Relaxed structures: InGaO3

In InGaO3, one In atom in 8 was replaced by Cd or Sn. All runs used one cell of 40 atoms, in which the atoms and the lattice relaxed.

Cd substituting for In in InGaO3 (R3c), 1 in 8, spin-polarized, relaxed in PBEsol (VASP):
{"group": "R3", "cell": {"a": 10.55, "c": 13.81}, "sites": [["Cd", "3a", 0, 0, 0.3679], ["Ga", "3a", 0, 0, 0.1483], ["Ga", "3a", 0, 0, 0.6455], ["Ga", "9b", 0.1669, 0.8329, 0.9794], ["Ga", "9b", 0.1671, 0.8328, 0.4787], ["In", "3a", 0, 0, 0.8642], ["In", "9b", 0.1666, 0.8324, 0.1972], ["In", "9b", 0.1668, 0.8329, 0.6971], ["O", "9b", 0.0274, 0.8533, 0.0803], ["O", "9b", 0.0276, 0.3526, 0.0796], ["O", "9b", 0.0281, 0.1757, 0.5798], ["O", "9b", 0.0284, 0.6757, 0.5807], ["O", "9b", 0.1412, 0.6768, 0.0805], ["O", "9b", 0.1478, 0.4723, 0.5802], ["O", "9b", 0.1565, 0.1388, 0.7469], ["O", "9b", 0.1606, 0.0198, 0.2443]]}

Sn substituting for In in InGaO3 (R3c), 1 in 8, relaxed in PBEsol (VASP):
{"group": "R3", "cell": {"a": 10.567, "c": 13.879}, "sites": [["Ga", "3a", 0, 0, 0.1401], ["Ga", "3a", 0, 0, 0.6447], ["Ga", "9b", 0.0002, 0.4979, 0.1461], ["Ga", "9b", 0.0033, 0.5012, 0.6452], ["In", "3a", 0, 0, 0.862], ["In", "9b", 0.0021, 0.5012, 0.3636], ["In", "9b", 0.1663, 0.8327, 0.1977], ["O", "9b", 0.0275, 0.6755, 0.5801], ["O", "9b", 0.0276, 0.85, 0.0809], ["O", "9b", 0.0276, 0.1762, 0.5806], ["O", "9b", 0.0284, 0.3499, 0.0813], ["O", "9b", 0.1486, 0.4724, 0.5804], ["O", "9b", 0.1536, 0.6735, 0.0795], ["O", "9b", 0.155, 0.0182, 0.2498], ["O", "9b", 0.1593, 0.1382, 0.7466], ["Sn", "3a", 0, 0, 0.358]]}
